Relaxed structures from a DFT study of interstitial C in GaSb (F-43m)

They can include metastable forms and reference structures, such as a clean host or a free molecule. Learned potentials proposed many of the starting structures, and made any amorphous part.

A periodic cell (CGa27Sb27, charge +2), relaxed in r2SCAN+rVV10:
55
Lattice="9.157 0 -9.157 0 9.157 -9.157 9.157 9.157 0" pbc="T T T"
Ga 15.418 15.417 -18.23
C 9.202 9.05 -17.296
Sb 13.728 13.728 -16.893
Sb 10.519 10.52 -16.582
Sb 16.967 16.9 -16.461
Ga 12.234 9.075 -15.131
Sb 13.708 10.742 -13.766
Sb 10.739 13.684 -13.799
Sb 16.73 13.749 -13.771
Sb 13.789 16.739 -13.825
Sb 10.746 7.585 -13.574
Sb 7.608 10.699 -13.568
Ga 6.096 6.113 -12.194
Ga 12.217 12.226 -12.169
Ga 9.174 9.146 -12.12
Sb 10.839 16.641 -11.057
Sb 16.658 10.851 -10.963
Sb 10.658 4.543 -10.669
Sb 7.616 7.61 -10.657
Sb 4.523 10.64 -10.676
Sb 7.658 13.782 -10.659
Sb 13.723 13.766 -10.655
Sb 13.799 7.648 -10.636
Sb 10.704 10.699 -10.648
Ga 6.092 9.165 -9.158
Ga 9.149 12.219 -9.154
Ga 15.254 12.218 -9.165
Ga 12.16 15.321 -9.171
Ga 12.056 2.923 -9.139
Ga 9.15 6.095 -9.148
Ga 12.22 9.158 -9.149
Sb 10.688 7.62 -7.657
Sb 7.614 10.692 -7.651
Sb 10.666 13.768 -7.655
Sb 7.631 4.551 -7.64
Sb 4.544 7.65 -7.648
Sb 13.755 10.681 -7.645
Ga 12.226 6.084 -6.181
Ga 9.148 9.156 -6.162
Ga 6.07 12.237 -6.17
Ga 12.215 12.248 -6.151
Ga 6.052 6.087 -6.148
Ga 6.089 0.13 -5.997
Ga 9.028 3.088 -5.973
Ga 0.124 6.044 -5.935
Sb 7.604 7.617 -4.672
Sb 10.682 10.693 -4.673
Sb 4.577 4.565 -4.58
Ga 9.088 6.017 -3.218
Ga 6.035 9.112 -3.163
Ga 12.304 9.201 -3.246
Ga 9.202 12.294 -3.189
Ga 6.039 3.124 -2.938
Ga 3.136 6.05 -2.929
Ga 9.188 9.159 -0.898

A periodic cell (CGa27Sb27, charge +4), relaxed in r2SCAN+rVV10:
55
Lattice="9.157 0 -9.157 0 9.157 -9.157 9.157 9.157 0" pbc="T T T"
Ga 15.401 15.414 -18.26
C 9.124 9.131 -17.323
Sb 13.721 13.714 -16.898
Sb 10.516 10.536 -16.591
Sb 16.893 16.938 -16.491
Ga 12.236 9.066 -15.131
Sb 13.712 10.739 -13.791
Sb 10.734 13.681 -13.798
Sb 16.735 13.77 -13.802
Sb 13.765 16.737 -13.806
Sb 10.724 7.587 -13.569
Sb 7.61 10.712 -13.568
Ga 6.102 6.129 -12.204
Ga 12.222 12.239 -12.184
Ga 9.165 9.171 -12.119
Sb 16.644 10.822 -10.954
Sb 10.863 16.603 -11.019
Sb 10.644 4.527 -10.671
Sb 7.616 7.599 -10.656
Sb 4.543 10.619 -10.681
Sb 10.712 10.689 -10.651
Sb 13.754 13.728 -10.664
Sb 13.783 7.646 -10.645
Sb 7.668 13.774 -10.648
Ga 3.044 6.124 -9.159
Ga 9.156 6.106 -9.152
Ga 6.097 9.162 -9.151
Ga 9.166 12.23 -9.15
Ga 6.106 3.053 -9.139
Ga 12.224 9.177 -9.142
Sb 10.686 7.61 -7.653
Sb 7.622 10.676 -7.657
Sb 7.63 4.552 -7.635
Sb 4.548 7.621 -7.637
Sb 13.747 10.671 -7.62
Sb 10.677 13.748 -7.637
Ga 12.226 6.093 -6.18
Ga 9.163 9.179 -6.158
Ga 6.09 12.256 -6.187
Ga 3.061 3.087 -6.125
Ga 6.061 6.082 -6.136
Ga 6.067 0.141 -5.956
Ga 9.038 3.088 -5.985
Ga 0.127 6.103 -5.986
Sb 7.617 7.605 -4.676
Sb 4.574 4.553 -4.56
Sb 10.679 10.681 -4.643
Ga 9.099 6.032 -3.206
Ga 6.036 9.112 -3.186
Ga 12.291 9.19 -3.215
Ga 9.179 12.306 -3.197
Ga 6.053 3.128 -2.93
Ga 3.123 6.061 -2.939
Ga 9.207 9.123 -0.912
Ga 2.929 2.928 -0.014

A periodic cell (CGa27Sb27), relaxed in r2SCAN+rVV10:
55
Lattice="9.157 0 -9.157 0 9.157 -9.157 9.157 9.157 0" pbc="T T T"
Sb 10.607 10.895 -17.042
Sb 13.788 13.82 -16.733
Sb 16.682 16.645 -16.677
Ga 12.306 15.349 -15.169
Ga 15.17 18.223 -15.165
Sb 10.739 13.594 -13.875
Sb 10.67 7.676 -13.804
Sb 13.773 10.621 -13.775
Sb 7.596 10.652 -13.775
Sb 16.718 13.836 -13.795
Sb 13.541 17.013 -13.537
Ga 9.097 14.976 -12.371
Ga 9.15 3.289 -12.318
Ga 15.167 15.355 -12.293
Ga 12.253 6.226 -12.239
Ga 9.134 9.152 -12.232
Ga 12.234 12.134 -12.24
Sb 10.792 16.202 -10.767
Sb 10.731 4.705 -10.719
Sb 7.602 7.632 -10.711
Sb 13.814 7.684 -10.665
Sb 4.447 10.637 -10.667
Sb 10.701 10.632 -10.702
Sb 7.583 13.577 -10.723
Sb 13.876 13.583 -10.742
Sb 17.031 10.926 -10.599
Ga 12.335 3.252 -9.169
Ga 9.186 6.183 -9.173
Ga 6.071 9.15 -9.181
Ga 9.163 12.129 -9.167
Ga 6.127 15.189 -9.217
Ga 9.211 17.451 -9.211
Ga 12.232 9.153 -9.134
Ga 12.388 14.957 -9.085
Ga 6.177 3.044 -9.033
Sb 4.54 7.606 -7.678
Sb 7.621 4.709 -7.612
Sb 10.718 7.639 -7.591
Sb 7.622 10.637 -7.628
Sb 13.767 10.65 -7.587
Sb 10.719 13.574 -7.585
Ga 2.947 9.201 -6.28
Ga 9.053 3.036 -6.185
Ga 6.077 6.177 -6.065
Ga 9.179 9.159 -6.072
Ga 6.12 12.192 -6.12
Ga 9.222 15.191 -6.122
Ga 3.087 2.951 -5.988
Sb 4.569 4.607 -4.571
Sb 7.684 7.614 -4.532
Sb 10.625 10.674 -4.443
Ga 5.993 2.952 -3.096
Ga 6.287 9.218 -2.941
Ga 2.017 0.498 -2.035
C 0.572 0.944 -0.595

A periodic cell (CGa27Sb27, charge -2), relaxed in r2SCAN+rVV10:
55
Lattice="9.157 0 -9.157 0 9.157 -9.157 9.157 9.157 0" pbc="T T T"
Sb 13.838 13.573 -16.93
Sb 10.612 10.696 -16.798
Sb 16.592 16.86 -16.789
Ga 12.075 9.094 -15.286
Ga 9.291 12.321 -15.156
Ga 18.041 15.301 -15.23
Ga 13.22 14.709 -14.631
Sb 16.541 13.462 -14.068
Sb 13.853 10.486 -13.94
Sb 10.543 7.601 -13.737
Sb 7.683 10.745 -13.724
Sb 13.532 17.157 -13.73
Sb 10.976 13.627 -13.574
C 14.663 14.018 -13.314
Ga 13.357 12.651 -12.574
Ga 18.106 12.316 -12.26
Ga 12.136 6.086 -12.24
Ga 9.283 15.182 -12.244
Ga 9.169 9.218 -12.103
Ga 14.791 15.521 -12.044
Sb 10.918 10.788 -10.876
Sb 7.604 7.521 -10.785
Sb 10.566 4.6 -10.711
Sb 13.634 7.643 -10.703
Sb 4.537 10.688 -10.71
Sb 16.617 10.783 -10.7
Sb 7.664 13.73 -10.726
Sb 10.539 16.863 -10.62
Sb 13.547 13.925 -10.31
Ga 6.024 8.991 -9.311
Ga 9.233 12.077 -9.331
Ga 12.115 3.039 -9.218
Ga 9.206 6.243 -9.06
Ga 11.977 9.104 -9.137
Ga 18.124 9.244 -9.144
Ga 6.05 3.169 -9.042
Ga 11.873 15.319 -8.921
Sb 7.79 10.347 -7.927
Sb 13.604 10.728 -7.691
Sb 7.697 4.612 -7.56
Sb 4.513 7.598 -7.615
Sb 10.397 13.707 -7.535
Sb 10.957 7.39 -7.4
Ga 6.21 11.783 -6.541
Ga 9.252 8.983 -6.181
Ga 6.025 0.209 -6.089
Ga 6.086 6.086 -6.081
Ga 12.1 12.231 -6.115
Sb 4.514 4.562 -4.596
Sb 7.691 7.557 -4.565
Sb 10.471 10.772 -4.611
Ga 6.088 3.068 -3.076
Ga 6.116 9.064 -3.064
Ga 11.951 9.346 -3.008
Ga 6.074 6.099 -0.103

A periodic cell (CGa27Sb27, charge -1, atomic moments summing to 0.6 μB), relaxed in r2SCAN+rVV10:
55
Lattice="9.157 0 -9.157 0 9.157 -9.157 9.157 9.157 0" pbc="T T T"
Ga 17.908 18.005 -18.085
Sb 13.768 13.726 -16.738
Sb 16.573 16.495 -16.554
Ga 12.199 9.25 -15.327
Sb 10.468 13.451 -14.053
Sb 7.605 10.604 -13.855
Sb 10.695 7.692 -13.78
Sb 13.763 10.646 -13.683
Sb 13.545 16.72 -13.672
Sb 16.799 13.669 -13.637
Ga 12.128 12.237 -12.355
Ga 9.266 15.136 -12.319
Ga 12.289 6.258 -12.205
Ga 9.149 9.176 -12.237
Ga 15.225 15.269 -12.216
Ga 2.984 9.17 -12.086
Ga 15.518 9.395 -11.979
Sb 4.717 10.725 -10.803
Sb 13.604 13.778 -10.761
Sb 10.781 4.723 -10.673
Sb 7.617 7.652 -10.718
Sb 13.841 7.743 -10.66
Sb 10.679 10.707 -10.713
Sb 7.659 13.731 -10.721
Sb 10.537 16.791 -10.607
Sb 17.103 11.025 -10.269
Ga 9.15 6.171 -9.161
Ga 6.121 9.177 -9.157
Ga 12.222 9.198 -9.163
Ga 9.163 12.214 -9.154
Ga 6.003 3.253 -9.149
Ga 3.04 6.171 -9.141
Sb 2.059 10.243 -8.418
C 9.11 1.612 -8.315
Sb 7.52 4.774 -7.626
Sb 4.613 7.655 -7.604
Sb 10.702 7.663 -7.629
Sb 7.661 10.68 -7.612
Sb 13.765 10.716 -7.636
Sb 10.708 13.733 -7.621
Ga 8.803 2.691 -6.686
Ga 3.104 3.077 -6.087
Ga 12.098 5.991 -6.105
Ga 9.181 9.159 -6.065
Ga 6.119 12.165 -6.059
Ga 0.047 5.998 -5.993
Ga 6.125 6.253 -5.988
Ga 15.089 9.061 -6.027
Sb 4.601 4.643 -4.559
Sb 10.727 10.707 -4.557
Sb 7.694 7.705 -4.45
Ga 6.215 3.065 -3.18
Ga 0.151 3.118 -2.991
Ga 3.268 3.184 -0.142
Ga 6.047 6.026 -0.047

A periodic cell (CGa27Sb27, charge +1, atomic moments summing to 0.5 μB), relaxed in r2SCAN+rVV10:
55
Lattice="9.157 0 -9.157 0 9.157 -9.157 9.157 9.157 0" pbc="T T T"
Ga 15.398 15.406 -18.234
C 9.192 9.016 -17.268
Sb 13.713 13.717 -16.88
Sb 10.533 10.518 -16.578
Sb 16.904 16.893 -16.447
Ga 9.065 12.197 -15.178
Sb 13.697 10.722 -13.775
Sb 10.708 13.688 -13.806
Sb 16.738 13.755 -13.776
Sb 13.761 16.759 -13.808
Sb 10.732 7.595 -13.6
Sb 7.602 10.732 -13.573
Ga 6.098 6.118 -12.203
Ga 12.209 12.222 -12.196
Ga 9.169 9.15 -12.145
Ga 6.066 12.278 -12.088
Sb 10.833 16.668 -11.011
Sb 16.674 10.834 -10.939
Sb 10.653 4.549 -10.677
Sb 7.617 7.624 -10.664
Sb 13.791 7.661 -10.652
Sb 4.529 10.653 -10.676
Sb 10.7 10.703 -10.658
Sb 7.668 13.81 -10.651
Sb 13.733 13.752 -10.673
Ga 12.056 2.907 -9.156
Ga 6.115 3.061 -9.161
Ga 9.15 6.093 -9.155
Ga 6.087 9.154 -9.156
Ga 12.227 9.164 -9.152
Ga 9.158 12.223 -9.155
Ga 12.184 15.3 -9.172
Sb 10.689 7.628 -7.659
Sb 7.612 10.701 -7.657
Sb 7.636 4.563 -7.629
Sb 4.559 7.633 -7.634
Sb 13.765 10.69 -7.642
Sb 10.681 13.767 -7.647
Ga 3.079 3.084 -6.151
Ga 12.219 6.077 -6.171
Ga 9.15 9.158 -6.165
Ga 6.071 12.225 -6.156
Ga 6.074 6.073 -6.132
Ga 6.088 0.118 -5.984
Ga 0.102 6.054 -5.978
Ga 3.075 9.072 -6.009
Sb 7.613 7.628 -4.66
Sb 10.684 10.705 -4.674
Sb 4.579 4.571 -4.562
Ga 9.12 6.031 -3.206
Ga 6.045 9.129 -3.167
Ga 12.286 9.203 -3.222
Ga 9.188 12.283 -3.188
Ga 3.121 6.062 -2.951
Ga 9.171 9.146 -0.853

A periodic cell (CGa27Sb27, charge +1, atomic moments summing to 0.5 μB), relaxed in r2SCAN+rVV10:
55
Lattice="9.157 0 -9.157 0 9.157 -9.157 9.157 9.157 0" pbc="T T T"
Sb 10.553 10.937 -16.945
Sb 13.733 13.796 -16.79
Sb 16.79 16.789 -16.79
Ga 6.109 9.149 -15.254
Ga 12.199 9.945 -15.261
Ga 15.338 12.336 -15.285
Sb 10.782 7.308 -13.836
Sb 7.688 10.636 -13.751
Sb 10.68 13.783 -13.735
Sb 16.793 13.795 -13.682
Sb 13.735 16.811 -13.716
Sb 13.876 10.934 -13.609
Ga 9.275 9.085 -12.312
Ga 6.112 6.172 -12.162
Ga 6.165 12.071 -12.151
Ga 18.304 12.2 -12.206
Ga 9.133 15.251 -12.193
Ga 12.195 18.309 -12.192
Ga 12.186 12.312 -12.148
Sb 10.619 4.637 -10.694
Sb 13.732 7.63 -10.693
Sb 10.702 10.646 -10.73
Sb 16.772 10.689 -10.678
Sb 7.624 13.703 -10.684
Sb 13.759 13.778 -10.651
Sb 10.668 16.777 -10.677
Sb 7.602 7.735 -10.65
Sb 4.549 10.65 -10.631
Ga 12.231 3.187 -9.242
Ga 9.115 6.172 -9.157
Ga 12.207 9.149 -9.161
Ga 9.096 12.081 -9.214
Ga 12.087 15.142 -9.187
Ga 9.154 18.301 -9.157
Ga 15.244 12.196 -9.141
Ga 5.938 9.108 -8.985
Sb 7.604 4.611 -7.656
Sb 10.617 13.588 -7.672
Sb 10.668 7.655 -7.629
Sb 7.579 10.648 -7.602
Sb 13.734 10.661 -7.628
Sb 4.439 7.311 -7.492
Ga 9.105 15.147 -6.202
Ga 9.1 3.15 -6.077
Ga 12.209 6.153 -6.099
C 3.025 8.028 -6.083
Ga 9.136 9.144 -6.09
Ga 12.197 12.166 -6.095
Ga 6.127 5.971 -5.991
Sb 7.608 7.615 -4.575
Sb 10.66 10.665 -4.564
Sb 4.617 4.423 -4.513
Ga 6.096 9.143 -3.058
Ga 3.145 5.981 -3.004
Ga 6.12 6.109 -0.019

A periodic cell (CGa27Sb27), relaxed in r2SCAN+rVV10:
55
Lattice="9.157 0 -9.157 0 9.157 -9.157 9.157 9.157 0" pbc="T T T"
Sb 10.692 10.661 -16.818
Sb 13.795 13.691 -16.821
Sb 16.782 16.79 -16.82
Ga 9.157 12.18 -15.289
Ga 12.259 15.128 -15.26
Sb 10.694 7.628 -13.752
Sb 13.786 10.626 -13.774
Sb 7.625 10.66 -13.758
Sb 16.784 13.762 -13.753
Sb 13.697 16.776 -13.796
Sb 10.717 13.642 -13.734
Ga 15.209 15.255 -12.252
Ga 12.24 6.139 -12.207
Ga 9.147 9.131 -12.224
Ga 12.224 12.091 -12.225
Ga 6.127 12.18 -12.207
Ga 9.195 15.128 -12.188
Ga 12.218 18.295 -12.23
Ga 9.145 3.188 -12.125
Sb 16.801 10.632 -10.778
Sb 7.601 7.601 -10.719
Sb 13.757 7.684 -10.698
Sb 4.612 10.65 -10.68
Sb 10.667 10.63 -10.666
Sb 7.629 13.697 -10.652
Sb 13.709 13.691 -10.735
Sb 10.653 16.779 -10.747
Sb 10.735 4.633 -10.64
Ga 15.185 12.065 -9.261
Ga 9.039 6.001 -9.21
Ga 3.079 12.181 -9.168
Ga 9.178 12.205 -9.151
Ga 12.196 15.257 -9.233
Ga 12.062 9.04 -9.066
Ga 6.157 9.141 -9.134
Sb 7.555 4.415 -7.728
Sb 4.572 7.603 -7.686
Sb 13.662 10.628 -7.654
Sb 10.694 13.767 -7.656
Sb 7.688 10.69 -7.604
Sb 10.534 7.318 -7.534
Ga 6.081 6.009 -6.244
Ga 3.168 3.189 -6.146
Ga 0.001 6.124 -6.125
Ga 3.068 9.133 -6.139
Ga 15.248 9.149 -6.134
Ga 6.136 12.197 -6.116
Ga 9.405 9.656 -5.893
C 9.691 7.753 -5.618
Sb 7.772 7.322 -4.762
Sb 4.652 4.63 -4.551
Sb 10.912 11.024 -4.38
Ga 6.241 9.041 -3.227
Ga 6.098 6.103 -0.033
Ga 9.159 9.148 -0.034

A periodic cell (CGa27Sb27, charge -2), relaxed in r2SCAN+rVV10:
55
Lattice="9.157 0 -9.157 0 9.157 -9.157 9.157 9.157 0" pbc="T T T"
Sb 13.713 13.766 -16.793
Sb 16.817 16.822 -16.772
Sb 10.737 10.65 -16.66
Ga 9.121 6.096 -15.185
Ga 9.149 12.199 -15.231
Sb 13.639 10.606 -13.799
Sb 16.847 13.485 -13.847
Sb 7.549 10.767 -13.683
Sb 10.669 13.748 -13.705
Sb 13.854 16.69 -13.729
Sb 10.468 7.7 -13.562
Ga 15.328 14.945 -12.403
Ga 12.119 6.173 -12.174
Ga 15.254 9.211 -12.222
Ga 12.2 12.163 -12.215
Ga 8.944 9.19 -12.062
Ga 4.172 8.396 -11.268
Sb 4.189 11.069 -11.02
Sb 7.493 7.39 -10.813
Sb 10.573 4.655 -10.652
Sb 13.702 7.693 -10.68
Sb 10.613 10.719 -10.652
Sb 16.822 10.682 -10.67
Sb 13.714 13.7 -10.686
Sb 7.63 13.843 -10.687
Sb 10.825 16.796 -10.597
C 5.654 8.003 -9.934
Ga 5.826 9.874 -9.316
Ga 6.109 3.047 -9.149
Ga 12.039 3.158 -9.087
Ga 9.081 6.16 -9.115
Ga 15.241 6.175 -9.14
Ga 0.082 9.2 -9.124
Ga 12.166 9.191 -9.126
Ga 9.153 12.324 -9.122
Ga 3.062 6.043 -9.024
Sb 4.701 7.757 -7.867
Sb 7.652 10.711 -7.679
Sb 7.611 4.589 -7.592
Sb 10.636 7.677 -7.588
Sb 13.704 10.721 -7.592
Sb 10.688 13.744 -7.514
Ga 6.118 6.274 -6.197
Ga 6.028 12.113 -6.172
Ga 6.112 0.022 -6.093
Ga 12.185 6.123 -6.079
Ga 3.018 8.821 -6.074
Ga 2.996 3.015 -5.979
Ga 9.248 9.328 -6.009
Sb 4.504 4.803 -4.698
Sb 7.671 7.712 -4.586
Sb 10.956 10.517 -4.319
Ga 6.031 3.309 -3.156
Ga 9.266 12.11 -3.079
Ga 9.221 6.214 -3.024

A periodic cell (CGa27Sb27), relaxed in r2SCAN+rVV10:
55
Lattice="9.157 0 -9.157 0 9.157 -9.157 9.157 9.157 0" pbc="T T T"
Ga 9.191 9.165 -18.265
Ga 15.308 15.289 -18.289
Sb 10.487 11.057 -16.96
Sb 13.746 13.797 -16.773
Sb 16.828 16.801 -16.742
Ga 12.029 9.75 -15.415
Ga 15.261 12.248 -15.259
Ga 6.128 9.174 -15.238
Sb 10.833 7.348 -13.87
Sb 7.711 10.65 -13.716
Sb 13.734 10.759 -13.726
Sb 16.753 13.722 -13.692
Sb 10.687 13.797 -13.704
Sb 13.752 16.82 -13.704
Ga 9.321 9.056 -12.314
Ga 6.123 6.132 -12.175
Ga 3.062 9.176 -12.174
Ga 15.238 9.165 -12.218
Ga 12.205 12.249 -12.194
Ga 18.303 12.196 -12.191
Ga 6.181 12.08 -12.107
Ga 9.173 15.289 -12.139
Sb 10.642 4.659 -10.728
Sb 13.756 7.628 -10.668
Sb 7.627 7.708 -10.67
Sb 10.706 10.656 -10.711
Sb 16.781 10.668 -10.67
Sb 13.765 13.728 -10.696
Sb 4.574 10.648 -10.579
Sb 7.652 13.722 -10.645
Sb 10.721 16.803 -10.623
Ga 12.233 3.217 -9.242
Ga 9.141 6.164 -9.155
Ga 9.141 12.116 -9.161
Ga 12.179 15.151 -9.183
Ga 6.107 3.042 -9.149
Ga 12.227 9.161 -9.148
Ga 5.983 9.054 -8.973
Sb 7.577 4.654 -7.651
Sb 10.684 7.657 -7.616
Sb 7.59 10.655 -7.596
Sb 13.746 10.685 -7.612
Sb 10.649 13.658 -7.647
Sb 4.44 7.347 -7.455
C 2.556 7.878 -6.594
Ga 3.056 3.048 -6.084
Ga 9.056 3.216 -6.053
Ga 12.219 6.154 -6.079
Ga 9.148 9.156 -6.074
Ga 9.104 15.147 -6.122
Ga 6.125 6.025 -5.974
Sb 10.682 10.683 -4.556
Sb 4.655 4.433 -4.487
Sb 7.635 7.625 -4.535
Ga 3.163 6.03 -3.026

A periodic cell (CGa64Sb64), relaxed in r2SCAN+rVV10:
129
Lattice="-12.2093 0 12.2093 0 12.2093 12.2093 -12.2093 12.2093 0" pbc="T T T"
Ga -3.023 3.078 0.104
Ga -0.099 3.077 3.024
Ga -3.116 0.005 3.117
Ga -6.129 3.029 3.105
Ga -3.101 6.182 3.102
Ga -6.144 9.167 3.065
Sb -10.708 10.707 4.524
Sb -4.589 4.582 4.591
Sb -7.648 7.617 4.586
Sb -13.76 13.733 4.588
Ga -3.1 3.028 6.127
Ga -12.184 6.121 6.096
Ga -6.116 6.103 6.118
Ga -9.152 9.204 6.069
Ga -3.061 9.168 6.145
Ga -12.222 12.2 6.1
Ga -9.149 15.226 6.077
Ga -12.222 18.234 6.054
Ga -9.144 2.979 6.204
Sb -4.584 7.619 7.648
Sb -10.685 7.692 7.605
Sb -13.765 10.693 7.629
Sb -7.621 10.705 7.622
Sb -16.854 13.684 7.615
Sb -10.684 13.722 7.619
Sb -13.753 16.753 7.627
Sb -7.654 4.599 7.655
Ga -12.226 3.282 9.027
Ga -12.257 21.113 9.018
Ga -6.202 2.978 9.143
Ga -9.142 6.203 9.144
Ga -9.144 18.256 9.147
Ga -15.316 6.164 9.185
Ga -12.225 9.185 9.153
Ga -6.067 9.206 9.154
Ga -15.304 12.211 9.166
Ga -9.159 12.209 9.161
Ga -12.22 15.234 9.154
Ga -6.077 15.226 9.153
Ga -15.325 18.228 9.16
Ga -10.203 0.578 10.2
Sb -10.661 4.684 10.661
Sb -13.756 7.671 10.69
Sb -7.602 7.691 10.687
Sb -16.839 10.669 10.665
Sb -10.688 10.69 10.691
Sb -4.524 10.709 10.71
Sb -19.967 13.723 10.743
Sb -13.75 13.717 10.684
Sb -7.619 13.722 10.687
Sb -16.859 16.702 10.683
Sb -10.675 16.743 10.678
Sb -13.771 19.733 10.678
C -11.654 0.997 11.652
Ga -12.148 23.593 12.149
Ga -9.025 3.279 12.221
Ga -6.092 6.121 12.184
Ga -12.209 6.163 12.208
Ga -15.293 9.19 12.215
Ga -9.149 9.184 12.227
Ga -18.362 12.196 12.196
Ga -12.22 12.207 12.223
Ga -6.099 12.202 12.225
Ga -15.285 15.229 12.216
Ga -9.152 15.234 12.224
Ga -12.213 18.243 12.214
Ga -6.053 18.233 12.227
Ga -15.286 21.285 12.195
Ga -9.015 21.111 12.259
Sb -22.966 13.988 13.517
Sb -16.823 7.654 13.735
Sb -19.884 10.654 13.708
Sb -16.824 13.71 13.734
Sb -16.795 19.805 13.744
Sb -13.771 4.694 13.774
Sb -10.69 7.671 13.756
Sb -13.754 10.694 13.754
Sb -7.627 10.695 13.767
Sb -10.683 13.717 13.753
Sb -4.589 13.735 13.765
Sb -13.751 16.744 13.752
Sb -7.627 16.754 13.758
Sb -19.791 16.916 13.816
Sb -10.678 19.734 13.772
Sb -13.853 22.765 13.855
Ga -21.513 12.238 15.075
Ga -9.183 6.163 15.313
Ga -12.215 9.19 15.293
Ga -15.281 12.214 15.282
Ga -9.165 12.211 15.306
Ga -12.216 15.23 15.286
Ga -18.329 15.255 15.26
Ga -9.163 18.229 15.327
Ga -15.273 18.275 15.274
Ga -18.321 21.341 15.269
Ga -12.196 21.284 15.289
Sb -19.9 13.692 16.702
Sb -22.895 16.728 16.742
Sb -13.733 7.653 16.823
Sb -16.796 10.67 16.799
Sb -10.665 10.67 16.839
Sb -13.734 13.711 16.825
Sb -16.805 16.755 16.804
Sb -13.744 19.804 16.798
Sb -19.856 19.869 16.839
Sb -16.827 22.862 16.828
Sb -7.615 13.685 16.858
Sb -10.684 16.703 16.861
Ga -18.304 12.229 18.306
Ga -15.26 15.256 18.329
Ga -18.315 18.311 18.314
Ga -15.268 21.34 18.323
Ga -12.196 12.197 18.362
Ga -21.277 21.449 18.42
Ga -18.423 24.26 18.424
Sb -22.838 19.725 19.729
Sb -19.818 16.739 19.82
Sb -13.82 16.918 19.791
Sb -13.707 10.656 19.886
Sb -16.701 13.693 19.901
Sb -16.84 19.868 19.857
Sb -10.748 13.727 19.967
Sb -20.097 23.097 20.099
Ga -18.42 21.449 21.278
Ga -15.075 12.239 21.514
Sb -22.745 22.39 22.748
Sb -19.726 19.724 22.841
Sb -16.742 16.727 22.898
Sb -13.517 13.989 22.968

A periodic cell (CGa64Sb64, charge -2), relaxed in r2SCAN+rVV10:
129
Lattice="-12.2093 0 12.2093 0 12.2093 12.2093 -12.2093 12.2093 0" pbc="T T T"
Ga -0.048 0.029 0.03
Ga -6.108 6.133 0.128
Ga -9.383 9.204 0.233
Ga -6.138 3.083 3.069
Ga -0.01 3.052 3.055
Ga -6.099 9.143 3.072
Ga -9.165 12.201 3.076
Sb -4.556 4.584 4.588
Sb -7.642 7.616 4.583
Sb -10.713 10.658 4.58
Sb -13.75 13.734 4.581
Ga -6.103 0.135 6.118
Ga -6.097 6.101 6.11
Ga -9.174 9.139 6.108
Ga -12.254 12.171 6.109
Ga -6.087 12.171 6.108
Ga -9.226 15.189 6.105
Ga -15.187 15.332 6.132
Sb -7.639 4.573 7.626
Sb -10.714 7.615 7.627
Sb -4.557 7.619 7.633
Sb -13.807 10.629 7.606
Sb -7.637 10.662 7.634
Sb -16.722 13.796 7.632
Sb -13.617 16.824 7.647
Sb -10.752 13.705 7.659
Ga -12.249 9.145 9.149
Ga -6.067 15.175 9.148
Ga -15.202 18.318 9.145
Ga -9.356 0.201 9.216
Ga -6.096 3.062 9.154
Ga -9.171 6.096 9.15
Ga -6.095 9.14 9.155
Ga -15.246 12.212 9.157
Ga -9.167 12.2 9.15
Ga -12.122 15.334 9.276
Ga -18.687 9.37 9.37
Sb -10.413 16.939 10.472
Sb -13.795 7.601 10.639
Sb -16.744 10.601 10.62
Sb -10.706 4.569 10.673
Sb -7.637 7.62 10.676
Sb -10.701 10.664 10.671
Sb -4.554 10.666 10.675
Sb -13.707 13.728 10.671
Sb -7.651 13.727 10.692
Sb -19.846 13.752 10.687
Sb -16.752 16.784 10.666
Sb -13.633 19.82 10.653
Ga -18.329 12.093 12.11
Ga -12.101 18.171 12.079
Ga -9.157 3.061 12.21
Ga -12.243 6.104 12.184
Ga -15.239 9.141 12.23
Ga -9.17 9.142 12.208
Ga -12.208 12.202 12.222
Ga -6.115 12.19 12.195
Ga -15.27 15.21 12.199
Ga -9.251 15.298 12.153
Ga -3.115 15.293 12.215
Ga -18.292 18.304 12.182
Ga -15.195 21.342 12.158
Sb -16.815 13.608 13.636
Sb -13.75 4.578 13.735
Sb -10.741 7.647 13.721
Sb -7.648 10.68 13.734
Sb -22.888 13.739 13.747
Sb -10.647 13.699 13.734
Sb -4.627 13.749 13.739
Sb -13.675 16.74 13.655
Sb -19.834 16.787 13.716
Sb -7.68 16.769 13.743
Sb -16.735 19.829 13.68
Sb -16.721 7.621 13.81
Sb -19.855 10.676 13.768
Sb -13.7 10.651 13.752
Sb -10.86 19.777 13.822
Sb -13.78 22.907 13.761
Ga -18.349 15.112 15.132
Ga -9.207 6.094 15.199
Ga -6.077 9.134 15.192
Ga -15.258 12.177 15.236
Ga -12.2 15.216 15.237
Ga -15.194 18.27 15.163
Ga -15.179 6.125 15.342
Ga -9.234 12.125 15.328
Ga -3.112 12.225 15.281
Ga -9.191 18.316 15.267
Ga -12.321 21.35 15.33
Ga -12.109 9.258 15.356
Sb -16.607 16.496 16.513
Sb -19.729 19.693 16.65
Sb -13.613 7.639 16.844
Sb -16.756 10.651 16.8
Sb -13.664 13.632 16.765
Sb -19.843 13.705 16.806
Sb -7.672 13.755 16.762
Sb -22.882 16.778 16.781
Sb -10.722 16.785 16.79
Sb -13.847 19.828 16.835
Sb -16.875 22.919 16.799
Sb -10.404 10.445 16.97
Ga -18.227 17.892 17.905
Ga -12.08 12.067 18.202
Ga -15.202 9.134 18.334
Ga -15.187 15.149 18.285
Ga -9.192 15.262 18.322
Ga -12.262 18.307 18.312
Ga -15.434 21.336 18.337
Ga -24.226 18.387 18.401
Ga -20.282 20.908 18.909
Sb -16.969 19.518 19.517
Sb -19.722 16.619 19.7
Sb -13.62 10.63 19.834
Sb -16.727 13.662 19.84
Sb -10.838 13.809 19.803
Sb -13.838 16.825 19.837
Sb -22.562 19.822 19.893
Sb -19.914 23.276 19.956
C -18.849 20.168 20.213
Ga -20.227 18.86 20.949
Ga -15.186 12.138 21.349
Ga -15.42 18.347 21.329
Ga -24.247 21.296 21.322
Ga -12.311 15.321 21.361
Sb -13.783 13.758 22.909
Sb -16.878 16.815 22.909
Sb -22.93 22.928 22.94
Sb -19.929 19.976 23.293
